Relaxed structures: BaLaMnNbO6

One point defect at a time was put into BaLaMnNbO6: O vacancy (site 1 of 6); Ba interstitial. The perfect cell has 30 atoms. Its lattice was held, and the atoms relaxed.

BaLaMnNbO6 (P1), spin-polarized, not the ground state, relaxed in HSE06:
30
Lattice="2.9212 -1.6562 4.7254 -5.6649 3.3502 4.7331 -5.7359 -6.6626 4.7347" pbc="T T T"
O -1.287 -1.087 2.281
O 0.216 -1.998 4.506
Ba -5.733 -6.662 4.739
Ba -2.824 -1.656 4.735
O -4.383 -4.464 5.035
O -1.538 -4.087 5.026
O -1.473 0.542 5.032
O -4.376 0.92 5.028
Nb -5.687 -3.326 5.936
Nb 0.061 -3.326 5.931
O -3.923 -7.024 7.022
La -2.807 -4.871 7.033
O -4.113 -2.743 7.012
O -6.761 -2.017 7.024
O -1.014 -2.017 7.018
La -5.645 0.135 7.035
O -0.364 -4.795 7.247
O -3.203 0.211 7.249
O -6.112 -4.795 7.252
Mn -5.682 -6.632 8.285
Mn -8.521 -1.626 8.287
Mn -2.773 -1.626 8.281
O -8.358 -3.654 9.243
O -2.611 -3.654 9.237
Ba -5.65 -3.312 9.466
O -4.365 -5.743 9.757
O -4.3 -1.114 9.763
Nb -8.514 -4.982 10.667
O -6.94 -4.399 11.743
La -5.633 -6.528 11.764

BaLaMnNbO6 (P1), spin-polarized, not the ground state, relaxed in PBEsol:
30
Lattice="2.9102 -1.6318 4.6887 -5.6055 3.3069 4.675 -5.7016 -6.6145 4.6726" pbc="T T T"
O -1.281 -1.05 2.283
O 0.22 -1.958 4.442
Ba -5.7 -6.607 4.678
Ba -2.798 -1.639 4.684
O -1.515 -4.073 4.938
O -4.321 0.881 4.934
O -4.299 -4.441 4.986
O -1.396 0.527 4.993
Nb -5.644 -3.302 5.863
Nb 0.065 -3.287 5.873
O -3.934 -6.969 6.959
La -2.785 -4.84 6.961
O -4.08 -2.697 6.962
O -6.741 -2.016 6.955
O -1.032 -2.001 6.965
La -5.592 0.113 6.957
O -6.069 -4.792 7.175
O -0.36 -4.778 7.185
O -3.167 0.176 7.181
Mn -5.64 -6.576 8.183
Mn -8.447 -1.622 8.179
Mn -2.738 -1.608 8.189
O -8.288 -3.619 9.111
O -2.579 -3.604 9.121
Ba -5.597 -3.285 9.363
O -4.314 -5.719 9.617
O -4.195 -1.119 9.671
Nb -8.443 -4.948 10.541
La -5.584 -6.487 11.64
O -6.879 -4.343 11.641

BaLaMnNbO6 (P1), spin-polarized, not the ground state, relaxed in r2SCAN:
30
Lattice="2.9317 -1.6475 4.7265 -5.6623 3.3431 4.7238 -5.7479 -6.6629 4.7182" pbc="T T T"
O -1.299 -1.065 2.295
O 0.216 -1.975 4.497
Ba -5.745 -6.658 4.726
Ba -2.823 -1.651 4.73
O -4.358 -4.456 5.023
O -1.523 -4.096 4.991
O -1.436 0.551 5.028
O -4.36 0.903 4.992
Nb -5.693 -3.325 5.921
Nb 0.065 -3.317 5.924
O -3.957 -7.028 7.012
La -2.808 -4.881 7.03
O -4.126 -2.721 7.018
O -6.794 -2.029 7.013
O -1.036 -2.021 7.017
La -5.644 0.118 7.031
O -6.115 -4.815 7.234
O -0.357 -4.806 7.238
O -3.194 0.192 7.239
Mn -5.689 -6.63 8.266
Mn -8.525 -1.631 8.267
Mn -2.767 -1.623 8.271
O -8.368 -3.639 9.216
O -2.61 -3.631 9.22
Ba -5.649 -3.307 9.453
O -4.35 -5.751 9.714
O -4.262 -1.104 9.75
Nb -8.519 -4.981 10.644
O -6.952 -4.377 11.741
La -5.634 -6.536 11.752

BaLaMnNbO6 (P1), spin-polarized, not the ground state, relaxed in r2SCAN+rVV10:
30
Lattice="2.9266 -1.6327 4.7069 -5.6386 3.3272 4.7005 -5.7349 -6.6363 4.6852" pbc="T T T"
O -1.302 -1.046 2.285
O 0.218 -1.956 4.468
Ba -5.732 -6.631 4.696
Ba -2.813 -1.642 4.708
O -4.334 -4.437 4.995
O -1.51 -4.078 4.951
O -1.415 0.552 5.007
O -4.333 0.897 4.954
Nb -5.676 -3.311 5.887
Nb 0.066 -3.297 5.896
O -3.959 -6.997 6.968
La -2.8 -4.865 6.999
O -4.118 -2.694 6.983
O -6.782 -2.023 6.971
O -1.04 -2.008 6.98
La -5.623 0.109 7.002
O -6.096 -4.797 7.193
O -0.354 -4.782 7.203
O -3.177 0.192 7.206
Mn -5.672 -6.604 8.22
Mn -8.495 -1.629 8.223
Mn -2.752 -1.615 8.233
O -8.34 -3.618 9.156
O -2.598 -3.603 9.165
Ba -5.629 -3.289 9.406
O -4.326 -5.725 9.648
O -4.231 -1.095 9.704
Nb -8.492 -4.959 10.584
La -5.615 -6.513 11.697
O -6.934 -4.341 11.68

A neutral O vacancy (site 1 of 6) in BaLaMnNbO6 (P1), 30-atom cell, spin-polarized, not the ground state, relaxed in HSE06:
29
Lattice="2.9212 -1.6562 4.7254 -5.6649 3.3502 4.7331 -5.7359 -6.6626 4.7347" pbc="T T T"
O -1.369 -1.154 2.491
La -2.938 1.719 2.456
Mn 0.04 0.006 3.583
O -1.262 -3.919 4.653
O 0.403 -1.813 4.698
O -4.12 0.992 4.667
Ba -2.883 -1.653 4.762
O -4.175 -4.456 5.105
O -1.323 0.569 5.097
Nb -5.707 -3.327 5.935
Nb 0.089 -3.28 5.938
O -4.027 -7.099 7.002
La -2.857 -4.894 7.015
O -1.149 -2.128 6.96
O -6.904 -1.999 6.965
O -6.275 -4.886 7.053
O -0.474 -4.842 7.081
O -4.224 -2.697 7.095
O -3.313 0.162 7.129
La -5.762 0.063 7.201
Mn -8.526 -1.618 8.277
Mn -2.817 -1.637 8.29
O -2.69 -3.727 9.182
O -8.224 -3.553 9.392
Ba -11.326 -3.298 9.504
Ba -5.614 -3.256 9.497
O -4.139 -1.051 9.859
Nb -8.5 -4.979 10.683
O -7.007 -4.481 11.885

A neutral O vacancy (site 1 of 6) in BaLaMnNbO6 (P1), 30-atom cell, spin-polarized, not the ground state, relaxed in PBEsol:
29
Lattice="2.9102 -1.6318 4.6887 -5.6055 3.3069 4.675 -5.7016 -6.6145 4.6726" pbc="T T T"
O -1.253 -1.108 2.365
O 0.293 -1.877 4.536
Ba -5.666 -6.619 4.738
Ba -2.77 -1.629 4.683
O -1.422 -4.054 4.854
O -1.289 0.608 4.927
O -4.239 -4.429 5.018
O -4.276 0.796 4.954
Nb -5.611 -3.269 5.875
Nb 0.105 -3.294 5.895
La -2.731 -4.915 6.912
O -6.255 -4.803 6.937
O -4.147 -2.575 6.943
O -6.804 -1.997 6.884
O -4.05 -7.014 6.98
O -1.064 -2.05 6.99
La -5.569 0.105 7.034
O -0.352 -4.78 7.183
O -3.018 0.165 7.196
Mn -5.623 -6.589 8.223
Mn -8.434 -1.61 8.184
Mn -2.733 -1.649 8.228
O -2.719 -3.722 9.01
O -8.335 -3.595 9.117
Ba -5.61 -3.27 9.347
O -4.155 -1.121 9.677
Nb -8.439 -4.939 10.573
O -6.931 -4.22 11.632
La -5.723 -6.511 11.718

A neutral O vacancy (site 1 of 6) in BaLaMnNbO6 (P1), 30-atom cell, spin-polarized, not the ground state, relaxed in r2SCAN:
29
Lattice="2.9317 -1.6475 4.7265 -5.6623 3.3431 4.7238 -5.7479 -6.6629 4.7182" pbc="T T T"
La -2.93 1.713 2.446
O -1.357 -1.121 2.473
Mn 0.052 0.012 3.581
O -1.272 -3.951 4.662
O 0.384 -1.814 4.664
O -4.139 0.952 4.693
Ba -5.679 -6.652 4.76
Ba -2.875 -1.655 4.753
O -4.169 -4.439 5.091
O -1.302 0.582 5.067
Nb -5.717 -3.325 5.92
Nb 0.097 -3.281 5.935
O -4.057 -7.1 7.001
O -6.261 -4.894 7.043
La -2.843 -4.905 7.004
O -1.152 -2.123 6.967
O -6.922 -2.012 6.955
O -0.448 -4.843 7.102
O -4.243 -2.637 7.074
O -3.26 0.154 7.149
La -5.733 0.048 7.179
Mn -8.528 -1.621 8.264
Mn -2.807 -1.644 8.283
O -2.71 -3.711 9.152
O -8.267 -3.553 9.341
Ba -5.627 -3.266 9.476
O -4.119 -1.057 9.839
Nb -8.509 -4.98 10.665
O -7.004 -4.434 11.847

A neutral O vacancy (site 1 of 6) in BaLaMnNbO6 (P1), 30-atom cell, spin-polarized, not the ground state, relaxed in r2SCAN+rVV10:
29
Lattice="2.9266 -1.6327 4.7069 -5.6386 3.3272 4.7005 -5.7349 -6.6363 4.6852" pbc="T T T"
O -1.367 -1.082 2.432
La -2.914 1.716 2.437
O 0.365 -1.826 4.587
O -4.113 0.942 4.639
Ba -5.688 -6.587 4.735
Ba -2.841 -1.645 4.729
O -4.129 -4.412 5.095
O -1.29 0.578 5.074
Nb -5.68 -3.285 5.911
Nb 0.09 -3.263 5.895
O -4.087 -7.093 6.934
O -6.952 -2.113 6.86
O -1.157 -2.116 6.903
O -6.242 -4.855 7.038
La -2.847 -4.909 7.052
O -0.44 -4.827 7.055
O -4.163 -2.694 7.051
La -5.711 0.101 7.136
O -3.267 0.141 7.108
Mn -8.51 -1.617 8.237
Mn -5.672 -6.577 8.274
Mn -2.776 -1.62 8.257
O -2.624 -3.626 9.166
O -8.252 -3.546 9.253
O -6.862 -0.637 9.259
Ba -5.634 -3.243 9.416
O -4.081 -1.062 9.804
Nb -8.498 -4.954 10.602
O -7.015 -4.364 11.787
